Crystal record: Nb4Al3C6 (P63/mmc)

Nb4Al3C6 was built from Zr4Al3C6 (P63/mmc) by replacing Zr by Nb.

The geometry is from PBEsol (VASP, 520 eV cutoff) under symmetry constraints. Values from the machine-learned potential MACE-MPA-0 follow a separate relaxation.

Computing times, on virtual CPUs of a shared server
Method | k-points | One run
PBEsol (VASP) | 12×12×1 | 3.7 min on 4 CPUs
MACE-MPA-0 | n/a | 1 s on 1 CPU
One run is the wall time to compute the 26-atom cell from scratch, at fixed geometry with those k-points, plus any analysis of its bands, orbitals and charges, which differs between methods.

The density of states is a broadened average over interpolated bands, and can be 20% or more from the value at the Fermi level itself. The formation energy's elemental references include diamond-cubic C.

Hexagonal, P63/mmc (No. 194), with a = 3.232 Å, c = 31.766 Å
C 4f (2/3, 1/3, 0.0790), 4f (1/3, 2/3, 0.1636), 2d (2/3, 1/3, 1/4), 2a (0, 0, 0)
Al 4f (2/3, 1/3, 0.1859), 2c (1/3, 2/3, 1/4)
Nb 4f (1/3, 2/3, 0.0413), 4e (0, 0, 0.1162)

Property | Method and value
Formation energy (eV/atom) | PBEsol gives −0.388, MACE-MPA-0 gives −0.371
Volume per atom (Å³) | PBEsol gives 11.05, MACE-MPA-0 gives 11.44
Bulk modulus (GPa) | MACE-MPA-0 gives 257
Density of states within 0.4 eV of E_F (states/eV per atom) | PBEsol gives 0.21

It has no band gap in PBEsol, and the states at the Fermi level are mainly Nb d and C p.

At 0 K, MACE-MPA-0 finds no imaginary vibration at the zone centre.